Relaxed structures: Sr2Au4AgSn3

One point defect at a time was put into Sr2Au4AgSn3: Au vacancy (site 1 of 3); Au vacancy (site 2 of 3). The perfect cell has 30 atoms. Its lattice was held, and the atoms relaxed.

A neutral Au vacancy (site 1 of 3) in Sr2Au4AgSn3 (P-4m2), 30-atom cell, relaxed in r2SCAN:
{"group": "C222", "cell": {"a": 6.686, "b": 20.058, "c": 11.004}, "sites": [["Ag", "2b", 0, 0.5, 0], ["Ag", "4g", 0, 0.1597, 0], ["Au", "2c", 0, 0.5, 0.5], ["Au", "4h", 0, 0.169, 0.5], ["Au", "4h", 0, 0.3261, 0.5], ["Au", "4k", 0.25, 0.25, 0.8854], ["Au", "8l", 0.2493, 0.4196, 0.1409], ["Sn", "2a", 0, 0, 0], ["Sn", "4g", 0, 0.3394, 0], ["Sn", "4k", 0.25, 0.25, 0.6407], ["Sn", "8l", 0.2481, 0.084, 0.3837], ["Sr", "4k", 0.25, 0.25, 0.2455], ["Sr", "8l", 0.2481, 0.4173, 0.7429]]}

A neutral Au vacancy (site 1 of 3) in Sr2Au4AgSn3 (P-4m2), 30-atom cell, relaxed in PBEsol:
{"group": "C222", "cell": {"a": 6.615, "b": 19.844, "c": 10.962}, "sites": [["Ag", "2b", 0, 0.5, 0], ["Ag", "4g", 0, 0.1658, 0], ["Au", "2c", 0, 0.5, 0.5], ["Au", "4h", 0, 0.1649, 0.5], ["Au", "4h", 0, 0.3394, 0.5], ["Au", "4k", 0.25, 0.25, 0.8677], ["Au", "8l", 0.2487, 0.4164, 0.1349], ["Sn", "2a", 0, 0, 0], ["Sn", "4g", 0, 0.333, 0], ["Sn", "4k", 0.25, 0.25, 0.6241], ["Sn", "8l", 0.2267, 0.0752, 0.3785], ["Sr", "4k", 0.25, 0.25, 0.2548], ["Sr", "8l", 0.2393, 0.4146, 0.7505]]}

A neutral Au vacancy (site 2 of 3) in Sr2Au4AgSn3 (P-4m2), 30-atom cell, relaxed in r2SCAN:
{"group": "C222", "cell": {"a": 6.686, "b": 20.058, "c": 11.004}, "sites": [["Ag", "2a", 0, 0, 0], ["Ag", "4g", 0, 0.3349, 0], ["Au", "2c", 0, 0.5, 0.5], ["Au", "4h", 0, 0.1639, 0.5], ["Au", "4h", 0, 0.3347, 0.5], ["Au", "4k", 0.25, 0.25, 0.1293], ["Au", "8l", 0.2491, 0.0827, 0.8662], ["Sn", "2b", 0, 0.5, 0], ["Sn", "4g", 0, 0.1659, 0], ["Sn", "4k", 0.25, 0.25, 0.3733], ["Sn", "8l", 0.2407, 0.0795, 0.6221], ["Sr", "4k", 0.25, 0.25, 0.7454], ["Sr", "8l", 0.2454, 0.4157, 0.2536]]}

A neutral Au vacancy (site 2 of 3) in Sr2Au4AgSn3 (P-4m2), 30-atom cell, relaxed in PBEsol:
{"group": "C222", "cell": {"a": 6.615, "b": 19.844, "c": 10.962}, "sites": [["Ag", "2a", 0, 0, 0], ["Ag", "4g", 0, 0.3303, 0], ["Au", "2c", 0, 0.5, 0.5], ["Au", "4h", 0, 0.1616, 0.5], ["Au", "4h", 0, 0.3443, 0.5], ["Au", "4k", 0.25, 0.25, 0.1409], ["Au", "8l", 0.2499, 0.0848, 0.8685], ["Sn", "2b", 0, 0.5, 0], ["Sn", "4g", 0, 0.1694, 0], ["Sn", "4k", 0.25, 0.25, 0.3842], ["Sn", "8l", 0.2225, 0.0723, 0.6247], ["Sr", "4k", 0.25, 0.25, 0.7406], ["Sr", "8l", 0.2387, 0.4132, 0.2474]]}
